Relaxed structures: Hf2MoIn

In Hf2MoIn, a fraction x of the In atoms was replaced by Tl. Every composition used one cell of 12 atoms with 3 of these sites, and the atoms and the lattice relaxed.

Hf2MoIn (Cmmm), relaxed in r2SCAN (our DFT code):
{"group": "Cmmm", "cell": {"a": 4.876, "b": 4.879, "c": 6.71}, "sites": [["Hf", "4k", 0, 0, 0.2239], ["In", "2c", 0, 0.5, 0.5], ["Mo", "2b", 0, 0.5, 0]]}

Hf2MoIn (Cmmm), relaxed in PBEsol (our DFT code):
{"group": "Cmmm", "cell": {"a": 4.827, "b": 4.83, "c": 6.673}, "sites": [["Hf", "4k", 0, 0, 0.2239], ["In", "2c", 0, 0.5, 0.5], ["Mo", "2b", 0, 0.5, 0]]}

Hf2MoIn (Cmmm), relaxed in MS-PBEl (VASP):
{"group": "Cmmm", "cell": {"a": 4.851, "b": 4.855, "c": 6.719}, "sites": [["Hf", "4k", 0, 0, 0.2226], ["In", "2c", 0, 0.5, 0.5], ["Mo", "2b", 0, 0.5, 0]]}

Hf2MoIn (Cmmm), relaxed in HSE06 (our DFT code):
{"group": "Cmmm", "cell": {"a": 4.88, "b": 4.885, "c": 6.73}, "sites": [["Hf", "4k", 0, 0, 0.2223], ["In", "2c", 0, 0.5, 0.5], ["Mo", "2b", 0, 0.5, 0]]}

Hf2MoIn (Cmmm), relaxed in HSE03 (our DFT code):
{"group": "Cmmm", "cell": {"a": 4.88, "b": 4.884, "c": 6.74}, "sites": [["Hf", "4k", 0, 0, 0.2222], ["In", "2c", 0, 0.5, 0.5], ["Mo", "2b", 0, 0.5, 0]]}

Hf6Mo3TlIn2 (Cmmm), relaxed in PBEsol (our DFT code):
{"group": "Cmmm", "cell": {"a": 4.831, "b": 14.504, "c": 6.692}, "sites": [["Hf", "4k", 0, 0, 0.2235], ["Hf", "8n", 0, 0.3333, 0.2231], ["In", "4j", 0, 0.168, 0.5], ["Mo", "2b", 0, 0.5, 0], ["Mo", "4i", 0, 0.1666, 0], ["Tl", "2c", 0, 0.5, 0.5]]}

Hf6Mo3TlIn2 (Cmmm), relaxed in MS-PBEl (VASP):
{"group": "Cmmm", "cell": {"a": 4.857, "b": 14.578, "c": 6.728}, "sites": [["Hf", "4k", 0, 0, 0.2226], ["Hf", "8n", 0, 0.3334, 0.2222], ["In", "4j", 0, 0.168, 0.5], ["Mo", "2b", 0, 0.5, 0], ["Mo", "4i", 0, 0.1665, 0], ["Tl", "2c", 0, 0.5, 0.5]]}

Hf6Mo3TlIn2 (Cmmm), relaxed in HSE06 (our DFT code):
{"group": "Cmmm", "cell": {"a": 4.884, "b": 14.674, "c": 6.74}, "sites": [["Hf", "4k", 0, 0, 0.2223], ["Hf", "8n", 0, 0.3333, 0.2219], ["In", "4j", 0, 0.1682, 0.5], ["Mo", "2b", 0, 0.5, 0], ["Mo", "4i", 0, 0.1665, 0], ["Tl", "2c", 0, 0.5, 0.5]]}

Hf6Mo3TlIn2 (Cmmm), relaxed in HSE03 (our DFT code):
{"group": "Cmmm", "cell": {"a": 4.884, "b": 14.672, "c": 6.752}, "sites": [["Hf", "4k", 0, 0, 0.2221], ["Hf", "8n", 0, 0.3333, 0.2218], ["In", "4j", 0, 0.1682, 0.5], ["Mo", "2b", 0, 0.5, 0], ["Mo", "4i", 0, 0.1665, 0], ["Tl", "2c", 0, 0.5, 0.5]]}

Hf6Mo3Tl2In (Cmmm), relaxed in PBEsol (our DFT code):
{"group": "Cmmm", "cell": {"a": 4.835, "b": 14.517, "c": 6.712}, "sites": [["Hf", "4k", 0, 0, 0.2223], ["Hf", "8n", 0, 0.3333, 0.2227], ["In", "2c", 0, 0.5, 0.5], ["Mo", "2b", 0, 0.5, 0], ["Mo", "4i", 0, 0.1668, 0], ["Tl", "4j", 0, 0.1653, 0.5]]}

Hf6Mo3Tl2In (Cmmm), relaxed in HSE03 (our DFT code):
{"group": "Cmmm", "cell": {"a": 4.889, "b": 14.688, "c": 6.763}, "sites": [["Hf", "4k", 0, 0, 0.2213], ["Hf", "8n", 0, 0.3333, 0.2217], ["In", "2c", 0, 0.5, 0.5], ["Mo", "2b", 0, 0.5, 0], ["Mo", "4i", 0, 0.1668, 0], ["Tl", "4j", 0, 0.1651, 0.5]]}

Hf2MoTl (Cmmm), relaxed in r2SCAN (our DFT code):
{"group": "Cmmm", "cell": {"a": 4.891, "b": 4.895, "c": 6.75}, "sites": [["Hf", "4k", 0, 0, 0.2225], ["Mo", "2b", 0, 0.5, 0], ["Tl", "2c", 0, 0.5, 0.5]]}

Hf2MoTl (Cmmm), relaxed in PBEsol (our DFT code):
{"group": "Cmmm", "cell": {"a": 4.839, "b": 4.843, "c": 6.734}, "sites": [["Hf", "4k", 0, 0, 0.2219], ["Mo", "2b", 0, 0.5, 0], ["Tl", "2c", 0, 0.5, 0.5]]}

Hf2MoTl (Cmmm), relaxed in MS-PBEl (VASP):
{"group": "Cmmm", "cell": {"a": 4.869, "b": 4.873, "c": 6.74}, "sites": [["Hf", "4k", 0, 0, 0.2219], ["Mo", "2b", 0, 0.5, 0], ["Tl", "2c", 0, 0.5, 0.5]]}

Hf2MoTl (Cmmm), relaxed in HSE06 (our DFT code):
{"group": "Cmmm", "cell": {"a": 4.895, "b": 4.902, "c": 6.757}, "sites": [["Hf", "4k", 0, 0, 0.2216], ["Mo", "2b", 0, 0.5, 0], ["Tl", "2c", 0, 0.5, 0.5]]}

Hf2MoTl (Cmmm), relaxed in HSE03 (our DFT code):
{"group": "Cmmm", "cell": {"a": 4.895, "b": 4.901, "c": 6.773}, "sites": [["Hf", "4k", 0, 0, 0.2213], ["Mo", "2b", 0, 0.5, 0], ["Tl", "2c", 0, 0.5, 0.5]]}
